Relaxed structures from a DFT study of interstitial Na in ZnTe (F-43m)

They can include metastable forms and reference structures, such as a clean host or a free molecule. Learned potentials proposed many of the starting structures, and made any amorphous part.

A periodic cell (NaTe27Zn27, charge +1), relaxed in r2SCAN+rVV10:
55
Lattice="9.1221 0 -9.1221 0 9.1221 -9.1221 9.1221 9.1221 0" pbc="T T T"
Te 13.68 13.674 -16.753
Te 10.639 10.629 -16.728
Te 16.726 16.718 -16.728
Te 10.646 7.59 -13.684
Te 7.595 10.642 -13.685
Te 13.681 10.609 -13.683
Te 10.614 13.676 -13.688
Na 13.68 13.687 -13.681
Te 16.75 13.677 -13.68
Te 13.681 16.747 -13.685
Zn 9.127 9.128 -12.204
Zn 6.173 6.186 -12.07
Zn 12.072 12.082 -12.066
Te 4.561 10.642 -10.65
Te 10.648 4.553 -10.65
Te 7.654 7.648 -10.591
Te 13.683 7.591 -10.647
Te 10.6 10.593 -10.6
Te 16.727 10.63 -10.64
Te 7.597 13.677 -10.649
Te 13.686 13.679 -10.613
Te 10.64 16.718 -10.641
Zn 6.101 3.024 -9.11
Zn 9.124 6.037 -9.123
Zn 3.024 6.1 -9.108
Zn 0.001 9.12 -9.122
Zn 6.041 9.127 -9.119
Zn 12.205 9.127 -9.124
Zn 9.123 12.202 -9.121
Te 10.592 7.644 -7.655
Te 7.596 4.555 -7.597
Te 4.561 7.591 -7.598
Te 7.644 10.592 -7.646
Te 13.683 10.644 -7.596
Te 10.647 13.678 -7.596
Zn 12.073 6.179 -6.176
Zn 6.174 12.075 -6.168
Zn 6.1 0.013 -6.1
Zn 3.046 3.049 -6.077
Zn 9.113 3.023 -6.1
Zn 0.011 6.098 -6.098
Zn 6.079 6.081 -6.077
Zn 3.026 9.112 -6.096
Zn 9.123 9.126 -6.043
Te 4.561 4.558 -4.562
Te 7.598 7.592 -4.562
Te 10.649 10.644 -4.562
Zn 3.022 0.014 -3.023
Zn 0.011 3.024 -3.023
Zn 6.079 3.048 -3.045
Zn 3.046 6.081 -3.045
Zn 9.111 6.098 -3.025
Zn 6.098 9.111 -3.025
Zn 3.024 3.022 -0.011
Zn 6.098 6.096 -0.012

A periodic cell (NaTe27Zn27, atomic moments summing to 0.5 μB), relaxed in r2SCAN+rVV10:
55
Lattice="9.1221 0 -9.1221 0 9.1221 -9.1221 9.1221 9.1221 0" pbc="T T T"
Te 10.642 10.635 -16.725
Te 13.69 13.681 -16.748
Te 16.728 16.722 -16.729
Te 10.648 7.594 -13.686
Te 7.599 10.643 -13.685
Te 13.688 10.615 -13.677
Te 10.618 13.682 -13.676
Na 13.681 13.684 -13.684
Te 16.758 13.683 -13.683
Te 13.685 16.762 -13.682
Zn 9.123 9.123 -12.2
Zn 6.167 6.179 -12.078
Zn 12.064 12.071 -12.071
Te 10.651 4.553 -10.647
Te 7.653 7.645 -10.592
Te 13.687 7.593 -10.645
Te 4.56 10.643 -10.647
Te 10.601 10.588 -10.592
Te 16.727 10.635 -10.639
Te 7.601 13.675 -10.644
Te 13.684 13.683 -10.608
Te 10.638 16.723 -10.639
Zn 6.091 3.026 -9.117
Zn 9.122 6.041 -9.124
Zn 3.02 6.093 -9.113
Zn 6.044 9.123 -9.122
Zn 12.2 9.124 -9.125
Zn 9.121 12.188 -9.122
Te 10.594 7.65 -7.653
Te 7.598 4.554 -7.594
Te 4.56 7.595 -7.596
Te 7.652 10.588 -7.645
Te 13.687 10.646 -7.595
Te 10.649 13.678 -7.596
Zn 12.067 6.177 -6.179
Zn 6.172 12.068 -6.179
Zn 6.096 0.01 -6.104
Zn 3.043 3.046 -6.08
Zn 9.116 3.028 -6.093
Zn 6.079 6.082 -6.079
Zn 3.03 9.116 -6.093
Zn 9.13 15.213 -6.103
Zn 9.121 9.124 -6.047
Te 4.564 4.558 -4.559
Te 7.6 7.595 -4.558
Te 10.65 10.646 -4.559
Zn 3.019 0.01 -3.028
Zn 6.079 3.044 -3.044
Zn 3.043 6.081 -3.045
Zn 9.106 6.091 -3.027
Zn 6.092 9.112 -3.03
Zn 9.127 12.147 -3.032
Zn 3.03 3.028 -0.007
Zn 6.095 6.09 -0.016
Zn 9.119 9.121 -0.003

A periodic cell (NaTe64Zn64, charge +1), relaxed in r2SCAN+rVV10:
129
Lattice="-12.1628 0 12.1628 0 12.1628 12.1628 -12.1628 12.1628 0" pbc="T T T"
Zn -0.009 0.008 0.008
Zn -3.032 3.03 0.009
Zn -6.061 6.06 0.018
Zn -9.143 9.142 0.019
Zn -3.033 0.008 3.032
Zn -6.072 3.042 3.041
Zn -0.01 3.03 3.031
Zn -9.121 6.085 3.048
Zn -3.043 6.072 3.042
Zn -12.163 9.132 3.042
Zn -6.085 9.121 3.048
Zn -9.133 12.162 3.042
Te -4.564 4.561 4.564
Te -7.602 7.6 4.564
Te -10.641 10.638 4.563
Te -13.684 13.68 4.561
Zn -6.061 0.02 6.06
Zn -9.12 3.049 6.084
Zn -3.042 3.042 6.072
Zn -12.156 6.085 6.083
Zn -6.083 6.083 6.083
Zn -0.02 6.06 6.06
Zn -15.185 9.142 6.061
Zn -9.122 9.122 6.082
Zn -3.049 9.12 6.084
Zn -12.162 12.162 6.072
Zn -6.085 12.156 6.084
Zn -9.142 15.186 6.062
Te -7.602 4.562 7.602
Te -10.64 7.6 7.602
Te -4.563 7.6 7.602
Te -13.678 10.639 7.6
Te -7.602 10.638 7.602
Te -16.725 13.687 7.601
Te -10.642 13.675 7.599
Te -13.69 16.722 7.6
Zn -9.144 0.02 9.143
Zn -12.163 3.042 9.131
Zn -6.084 3.049 9.119
Zn -15.186 6.061 9.143
Zn -9.121 6.083 9.121
Zn -3.048 6.085 9.12
Zn -12.156 9.12 9.119
Zn -6.083 9.122 9.121
Zn -0.02 9.142 9.141
Zn -15.182 12.185 9.1
Zn -9.12 12.156 9.119
Zn -3.043 12.162 9.132
Zn -12.185 15.181 9.098
Zn -6.063 15.186 9.142
Zn -18.146 9.229 9.221
Zn -9.225 18.15 9.226
Te -10.64 4.561 10.64
Te -13.677 7.597 10.642
Te -7.602 7.6 10.64
Te -10.639 10.638 10.639
Te -4.562 10.638 10.641
Te -19.766 13.687 10.642
Te -13.684 13.682 10.649
Te -7.598 13.674 10.642
Te -16.727 16.725 10.64
Te -13.689 19.765 10.642
Te -16.666 10.695 10.702
Te -10.697 16.663 10.698
Zn -9.132 3.042 12.162
Zn -12.162 6.071 12.161
Zn -6.084 6.085 12.155
Zn -15.181 9.097 12.186
Zn -9.12 9.12 12.155
Zn -3.042 9.131 12.162
Zn -18.267 12.185 12.185
Zn -12.157 12.159 12.156
Zn -6.072 12.162 12.161
Zn -15.21 15.211 12.157
Zn -9.098 15.181 12.185
Zn -12.185 18.266 12.184
Te -13.683 4.558 13.683
Te -16.725 7.597 13.69
Te -10.642 7.597 13.677
Te -19.767 10.64 13.69
Te -13.684 10.648 13.683
Te -7.599 10.639 13.678
Te -22.806 13.68 13.683
Te -16.718 13.682 13.684
Te -10.649 13.682 13.684
Te -4.561 13.68 13.684
Te -19.767 16.722 13.677
Te -13.684 16.717 13.684
Te -7.6 16.723 13.69
Te -16.724 19.765 13.678
Te -10.642 19.765 13.689
Te -13.683 22.803 13.684
Zn -9.144 6.06 15.184
Zn -12.187 9.097 15.179
Zn -6.062 9.141 15.185
Zn -15.211 12.159 15.21
Zn -9.1 12.185 15.18
Zn -18.268 15.182 15.182
Zn -12.158 15.211 15.209
Zn -15.183 18.266 15.183
Te -13.69 7.597 16.725
Te -16.727 10.638 16.727
Te -10.701 10.695 16.664
Te -19.767 13.675 16.725
Te -13.683 13.682 16.718
Te -7.6 13.687 16.725
Te -22.811 16.715 16.718
Te -16.67 16.664 16.671
Te -10.64 16.726 16.727
Te -19.765 19.759 16.702
Te -13.678 19.765 16.725
Te -16.72 22.807 16.72
Zn -9.222 9.225 18.141
Zn -18.143 18.146 18.146
Zn -12.185 12.185 18.266
Zn -15.182 15.181 18.268
Te -13.689 10.64 19.767
Te -16.725 13.675 19.768
Te -10.642 13.687 19.766
Te -19.765 16.7 19.766
Te -13.677 16.723 19.767
Te -22.829 19.761 19.763
Na -19.768 19.766 19.766
Te -16.702 19.762 19.767
Te -19.766 22.827 19.763
Te -13.682 13.68 22.806
Te -16.718 16.715 22.811
Te -19.763 19.763 22.829
Te -22.81 22.807 22.81

A periodic cell (NaTe27Zn27, charge +1), relaxed in HSE06:
55
Lattice="9.1221 0 -9.1221 0 9.1221 -9.1221 9.1221 9.1221 0" pbc="T T T"
Te 10.639 10.631 -16.728
Te 13.679 13.675 -16.737
Te 16.723 16.716 -16.726
Te 10.647 7.59 -13.688
Te 7.596 10.642 -13.688
Te 13.682 10.626 -13.682
Te 10.63 13.676 -13.689
Na 13.682 13.686 -13.682
Te 16.735 13.677 -13.679
Te 13.682 16.733 -13.685
Zn 9.126 9.127 -12.206
Zn 6.18 6.192 -12.065
Zn 12.066 12.076 -12.062
Te 4.558 10.642 -10.65
Te 10.648 4.55 -10.649
Te 13.687 7.589 -10.649
Te 7.657 7.651 -10.588
Te 10.596 10.59 -10.596
Te 16.725 10.633 -10.641
Te 7.596 13.681 -10.65
Te 13.688 13.678 -10.63
Te 10.641 16.717 -10.643
Zn 6.098 3.026 -9.114
Zn 9.124 6.036 -9.122
Zn 3.028 6.097 -9.113
Zn 6.039 9.127 -9.119
Zn 12.207 9.125 -9.125
Zn 9.122 12.205 -9.121
Zn 9.122 18.241 -9.123
Te 10.589 7.648 -7.658
Te 7.597 4.551 -7.597
Te 4.557 7.591 -7.596
Te 7.647 10.59 -7.648
Te 13.686 10.642 -7.597
Te 10.647 13.681 -7.596
Zn 12.067 6.187 -6.181
Zn 6.18 12.072 -6.175
Zn 6.099 0.01 -6.098
Zn 3.046 3.049 -6.076
Zn 9.116 3.025 -6.097
Zn 0.007 6.096 -6.094
Zn 6.08 6.081 -6.077
Zn 3.028 9.117 -6.094
Zn 9.121 9.125 -6.04
Te 4.562 4.558 -4.562
Te 7.597 7.591 -4.558
Te 10.647 10.643 -4.559
Zn 3.024 0.01 -3.025
Zn 0.007 3.026 -3.025
Zn 6.079 3.048 -3.045
Zn 3.045 6.08 -3.044
Zn 9.115 6.096 -3.028
Zn 6.096 9.116 -3.027
Zn 3.026 3.025 -0.008
Zn 6.096 6.094 -0.008

A periodic cell (NaTe27Zn27, net moment 1 μB), relaxed in HSE06:
55
Lattice="9.1221 0 -9.1221 0 9.1221 -9.1221 9.1221 9.1221 0" pbc="T T T"
Te 10.642 10.638 -16.724
Te 13.695 13.684 -16.734
Te 16.727 16.721 -16.728
Zn 12.157 9.124 -15.209
Zn 9.123 12.157 -15.208
Te 10.649 7.592 -13.691
Te 7.599 10.642 -13.687
Te 13.689 10.635 -13.676
Te 10.631 13.686 -13.672
Na 13.68 13.681 -13.686
Te 16.745 13.681 -13.689
Te 13.683 16.75 -13.684
Zn 9.124 9.121 -12.201
Zn 6.172 6.182 -12.075
Zn 12.054 12.057 -12.061
Te 10.65 4.549 -10.647
Te 7.655 7.65 -10.59
Te 13.691 7.593 -10.647
Te 4.557 10.642 -10.646
Te 10.587 10.579 -10.579
Te 16.726 10.639 -10.641
Te 7.601 13.676 -10.644
Te 13.679 13.682 -10.622
Te 10.639 16.722 -10.639
Zn 9.123 6.043 -9.123
Zn 6.043 9.122 -9.121
Zn 12.203 9.125 -9.124
Zn 9.122 12.19 -9.122
Zn 15.208 12.154 -9.121
Zn 12.144 15.209 -9.116
Te 10.587 7.662 -7.658
Te 7.666 10.578 -7.658
Te 7.599 4.55 -7.595
Te 4.553 7.593 -7.595
Te 13.688 10.644 -7.595
Te 10.648 13.677 -7.597
Zn 12.059 6.184 -6.187
Zn 6.182 12.055 -6.191
Zn 6.093 0.006 -6.1
Zn 3.043 3.047 -6.08
Zn 6.08 6.084 -6.08
Zn 9.128 15.208 -6.101
Zn 9.122 9.125 -6.043
Te 4.564 4.557 -4.56
Te 7.598 7.594 -4.554
Te 10.65 10.644 -4.558
Zn 3.022 0.007 -3.03
Zn 6.081 3.043 -3.042
Zn 3.042 6.083 -3.044
Zn 9.109 6.089 -3.027
Zn 6.09 9.121 -3.033
Zn 9.124 12.153 -3.038
Zn 3.036 3.035 0
Zn 6.095 6.088 -0.013
Zn 9.12 9.123 -0.002

A periodic cell (NaTe27Zn27, charge +1), relaxed in DD-RSH-CAM:
55
Lattice="9.1221 0 -9.1221 0 9.1221 -9.1221 9.1221 9.1221 0" pbc="T T T"
Te 10.64 10.633 -16.727
Te 13.679 13.675 -16.723
Te 16.722 16.715 -16.725
Te 10.649 7.588 -13.69
Te 7.594 10.644 -13.69
Te 13.682 10.641 -13.682
Te 10.644 13.677 -13.689
Na 13.682 13.686 -13.682
Te 16.72 13.678 -13.678
Te 13.682 16.719 -13.685
Zn 9.126 9.126 -12.211
Zn 6.186 6.197 -12.058
Zn 12.061 12.07 -12.056
Te 10.65 4.548 -10.651
Te 13.689 7.588 -10.65
Te 4.556 10.644 -10.652
Te 7.595 13.683 -10.651
Te 7.666 7.66 -10.579
Te 10.588 10.582 -10.588
Te 16.724 10.634 -10.642
Te 13.689 13.679 -10.644
Te 10.643 16.716 -10.644
Zn 6.096 3.028 -9.118
Zn 9.123 6.03 -9.122
Zn 3.031 6.093 -9.117
Zn 6.034 9.126 -9.119
Zn 12.212 9.125 -9.125
Zn 9.122 12.209 -9.121
Zn 9.122 18.24 -9.123
Te 10.58 7.657 -7.667
Te 7.655 10.583 -7.656
Te 7.595 4.549 -7.595
Te 4.555 7.589 -7.595
Te 13.688 10.645 -7.595
Te 10.649 13.684 -7.595
Zn 12.061 6.192 -6.187
Zn 6.186 12.066 -6.181
Zn 6.096 0.005 -6.095
Zn 3.047 3.049 -6.076
Zn 9.12 3.027 -6.095
Zn 0.003 6.092 -6.091
Zn 6.079 6.08 -6.077
Zn 3.031 9.12 -6.091
Zn 9.122 9.125 -6.035
Te 4.562 4.559 -4.561
Te 7.595 7.59 -4.556
Te 10.649 10.645 -4.557
Zn 3.027 0.006 -3.028
Zn 0.003 3.028 -3.028
Zn 6.078 3.048 -3.046
Zn 3.046 6.079 -3.045
Zn 9.119 6.092 -3.031
Zn 6.093 9.119 -3.03
Zn 3.029 3.027 -0.004
Zn 6.092 6.09 -0.004

A periodic cell (NaTe27Zn27, net moment 1 μB), relaxed in DD-RSH-CAM:
55
Lattice="9.1221 0 -9.1221 0 9.1221 -9.1221 9.1221 9.1221 0" pbc="T T T"
Te 10.644 10.64 -16.722
Te 13.692 13.686 -16.72
Te 16.728 16.719 -16.727
Zn 12.162 9.127 -15.204
Zn 9.127 12.159 -15.205
Te 10.65 7.592 -13.695
Te 7.599 10.644 -13.69
Te 13.686 10.658 -13.679
Te 10.644 13.687 -13.673
Na 13.682 13.679 -13.685
Te 16.734 13.682 -13.693
Te 13.682 16.738 -13.684
Zn 9.123 9.116 -12.206
Zn 15.207 9.131 -12.16
Zn 6.178 6.18 -12.07
Zn 12.048 12.047 -12.051
Zn 9.116 15.208 -12.15
Te 13.693 7.59 -10.651
Te 10.65 4.548 -10.647
Te 7.662 7.657 -10.584
Te 4.554 10.645 -10.646
Te 10.572 10.569 -10.568
Te 16.725 10.641 -10.642
Te 7.598 13.678 -10.646
Te 13.675 13.685 -10.635
Te 10.64 16.721 -10.638
Zn 9.121 6.039 -9.126
Zn 6.038 9.117 -9.122
Zn 12.208 9.126 -9.124
Zn 3.039 12.159 -9.118
Zn 9.125 12.193 -9.12
Zn 15.204 12.162 -9.125
Zn 6.093 15.206 -9.128
Zn 12.148 15.203 -9.116
Te 10.577 7.669 -7.668
Te 7.678 10.569 -7.673
Te 7.599 4.548 -7.595
Te 4.55 7.594 -7.594
Te 13.691 10.646 -7.595
Te 10.649 13.679 -7.596
Zn 12.055 6.19 -6.19
Zn 6.192 12.044 -6.197
Zn 3.043 3.048 -6.08
Zn 6.077 6.085 -6.082
Zn 15.214 9.123 -6.095
Zn 9.128 15.201 -6.097
Zn 9.123 9.126 -6.038
Te 4.564 4.558 -4.56
Te 7.595 7.592 -4.552
Te 10.649 10.646 -4.555
Zn 6.08 3.042 -3.042
Zn 3.04 6.083 -3.046
Zn 12.148 9.125 -3.031
Zn 9.12 12.161 -3.042
Zn 0 0.001 0
